In3Al2Sb2As3 (Imm2)

In3Al2Sb2As3 was modelled from In3Al2P2As3 (Imm2; itself made from InAs by substitution) by replacing P by Sb.

We optimised the atoms and lattice with plane-wave r2SCAN in VASP, keeping the symmetry. We then ran the hybrid HSE06 (VASP) on the result. For comparison we relaxed it with PBEsol (VASP) and the machine-learned potential PET-MAD-S 1.6+D3(BJ).

Computing times, on virtual CPUs of a shared Intel Xeon server
Method | k-points | One run
r2SCAN (VASP) | 6×6×6 | 2.8 min on 4 CPUs
PBEsol (VASP) | 6×6×6 | 2.1 min on 2 CPUs
SCAN (VASP) | 6×6×6 | 8 min on 4 CPUs
HSE06 (VASP) | 4×4×4 | 14 min on 16 CPUs
PET-MAD-S 1.6+D3(BJ) | n/a | under 1 s on 1 CPU
One run is the wall time to compute the 10-atom cell from scratch, at fixed geometry with those k-points, plus any analysis of its bands, orbitals and charges, which differs between methods.

Spin-orbit coupling is left out of the properties listed below, though the crystal holds Sb.

The crystal is orthorhombic (Imm2). Its primitive cell in extended XYZ format, in Å:
10
Lattice="0 -4.3183 0 -4.3363 0 0 2.1681 -2.1592 -15.2767" pbc="T T T"
Al -2.168 -4.318 -1.926
Al 0 -2.159 -4.555
Sb 0 -4.318 -0.394
Sb 0 -4.318 -12.175
As -2.168 -2.159 -3.252
As 0 -4.318 -5.836
As -2.168 -2.159 -8.9
In -2.168 -4.318 -7.371
In 0 -2.159 -10.424
In -2.168 -4.318 -13.912

Property | Method and value
Band gap (eV) | r2SCAN gives 0.37, HSE06 gives 0.63, PBEsol gives 0.00
Formation energy (eV/atom) | r2SCAN gives −0.356, PBEsol gives −0.179, PET-MAD-S 1.6+D3(BJ) gives −0.332
Volume per atom (Å³) | r2SCAN gives 28.61, PBEsol gives 28.38, PET-MAD-S 1.6+D3(BJ) gives 28.10
Bulk modulus (GPa) | PET-MAD-S 1.6+D3(BJ) gives 56
Harmonic-mean electron mass (m_e) | r2SCAN gives 0.045
Harmonic-mean hole mass (m_e) | r2SCAN gives 0.10

In r2SCAN the conduction edge is mainly In s and As s.

At 0 K, PET-MAD-S 1.6+D3(BJ) finds no imaginary vibration in a supercell of 40 atoms.